IrNi7Ge2Si6 (Pm)

The starting structure is that of NiSi (Pnma), with 1/4 of the Si replaced by Ge and 1/8 of the Ni replaced by Ir in one ordered arrangement.

The DFT code relaxed the cell in PBE, with the DFT code's soft PAW datasets, plane waves to 420 eV, Gaussian smearing of 0.1 eV. A copy was also relaxed with the machine-learned potential MACE-MPA-0.

Computing times, on virtual CPUs of a shared Intel Xeon (Granite Rapids) server
Method | k-points | One run
PBE | 6×9×3 | 3.2 min on 2 CPUs
r2SCAN+rVV10 | 6×9×3 | 4.5 min on 2 CPUs
MACE-MPA-0 | n/a | under 1 s on 1 CPU
One run is the wall time to compute the 16-atom cell from scratch, at fixed geometry with those k-points, plus any analysis of its bands, orbitals and charges, which differs between methods.

The density of states is a broadened average over interpolated bands, and can be 20% or more from the value at the Fermi level itself. The properties listed below are for a state with no moment on Ni.

The crystal is monoclinic (Pm). Its primitive cell in fractional coordinates:
a, b, c = 5.278, 3.397, 11.528 Å; α, β, γ = 90°, 90.23°, 90°
Si 0.1834 0.5 0.7034
Si 0.8162 0 0.7831
Si 0.6833 0.5 0.5414
Si 0.3223 0 0.9617
Si 0.1808 0.5 0.2148
Si 0.8189 0 0.2911
Ni 0.4924 0 0.653
Ni 0.5066 0.5 0.8417
Ni 0.9872 0 0.5936
Ni 0.4861 0 0.1613
Ni 0.5149 0.5 0.3413
Ni 0.0062 0 0.1034
Ni 0.9952 0.5 0.4042
Ge 0.6805 0.5 0.0491
Ge 0.3156 0 0.4551
Ir 0.0104 0.5 0.9017

Method | Formation energy (eV/atom) | Volume per atom (Å³) | Bulk modulus (GPa) | Density of states within 0.4 eV of E_F (states/eV per atom)
PBE | −0.467 | 12.92 | n/a | 0.30
MACE-MPA-0 | −0.473 | 12.81 | 159 | n/a

It has no band gap in PBE.

At 0 K, MACE-MPA-0 finds no imaginary vibration in a supercell of 64 atoms.